Relaxed structures: TiS

Superlattices of TiS and ZrS were built with (10-10) interfaces. Each has n planes of Ti and then n of Zr, and n was varied. Each stands free: its atoms and lattice relaxed, so the two kinds of layer share one in-plane lattice. The two pure crystals are given unstrained, in the same structure.

ZrTiS2 (Pmma), 1 + 1 superlattice, relaxed in PBEsol (VASP):
{"group": "Pmma", "cell": {"a": 6.723, "b": 3.283, "c": 5.711}, "sites": [["S", "2e", 0.25, 0, 0.3451], ["S", "2f", 0.25, 0.5, 0.8174], ["Ti", "2d", 0, 0.5, 0.5], ["Zr", "2a", 0, 0, 0]]}

ZrTiS2 (Pmmn), 2 + 2 superlattice, relaxed in PBEsol (VASP):
{"group": "Pmmn", "origin": 2, "cell": {"a": 3.29, "b": 6.707, "c": 11.427}, "sites": [["S", "2a", 0.25, 0.25, 0.3047], ["S", "2a", 0.25, 0.25, 0.7771], ["S", "2b", 0.25, 0.75, 0.4584], ["S", "2b", 0.25, 0.75, 0.9599], ["Ti", "4e", 0.25, 0.0004, 0.617], ["Zr", "4e", 0.25, 0, 0.1325]]}

ZrS (P63/mmc), relaxed in r2SCAN (VASP):
{"group": "P6_3/mmc", "cell": {"a": 3.401, "c": 7.074}, "sites": [["S", "2c", "1/3", "2/3", 0.25], ["Zr", "2a", 0, 0, 0]]}
